Tetragonal HgZn3Te4 from first principles

HgZn3Te4 was built from BeZn3Te4 (I-42m) by replacing Be by Hg.

Method
We optimised the atoms and lattice with plane-wave PBEsol in VASP, keeping the symmetry. For comparison we relaxed it with the hybrid HSE06 (VASP) and the machine-learned potential PET-OMAD-S+D3(BJ).

Computing times, on virtual CPUs of a shared Intel Xeon server
Method | k-points | One run
PBEsol (VASP) | 5×5×5 | 2.3 min on 1 CPU
r2SCAN0 (VASP) | 3×3×3 | 3.2 min on 12 CPUs
HSE06 (VASP) | 3×3×3 | 3.7 min on 16 CPUs
PET-OMAD-S+D3(BJ) | n/a | under 1 s on 1 CPU
One run is the wall time to compute the 8-atom cell from scratch, at fixed geometry with those k-points, plus any analysis of its bands, orbitals and charges, which differs between methods. Semilocal runs correct the energies, forces and stresses of HSE06 (VASP) for a coarse k-mesh, and a single run's time leaves them out.

Spin-orbit coupling is left out of the properties listed below, though the crystal holds Hg and Te. The HSE06 k-mesh is coarse, which can put its gap about 0.05 eV off.

Properties
Band gap (eV): PBEsol gives 0.65, HSE06 gives 1.50
Formation energy (eV/atom): PBEsol gives −0.331, HSE06 gives −0.525, PET-OMAD-S+D3(BJ) gives −0.242
Volume per atom (Å³): PBEsol gives 29.44, HSE06 gives 30.44, PET-OMAD-S+D3(BJ) gives 28.41
Bulk modulus (GPa): PBEsol gives 48, PET-OMAD-S+D3(BJ) gives 51

In PBEsol the gap is direct; the valence edge is mainly Te p; the conduction edge is mainly Te s and Zn s. r2SCAN0 typically makes a semiconductor's gap 0.7 eV too wide. The hybrid r2SCAN0 in the program VASP disagrees on the band gap, giving 2.51 eV.

Stability
At 0 K, PBEsol finds no imaginary vibration at the zone centre.

Structure
The crystal is tetragonal (I-42m). Its primitive cell in JSON:
{"lattice_angstrom": [[-3.0894, 3.0894, 6.169], [3.0894, -3.0894, 6.169], [3.0894, 3.0894, -6.169]], "species": ["Hg", "Zn", "Zn", "Zn", "Te", "Te", "Te", "Te"], "fractional": [[0.5, 0.5, 0.0], [0.0, 0.0, 0.0], [0.25, 0.75, 0.5], [0.75, 0.25, 0.5], [0.1071, 0.6323, 0.0], [0.3677, 0.3677, 0.4749], [0.6323, 0.1071, 0.0], [0.8929, 0.8929, 0.5251]]}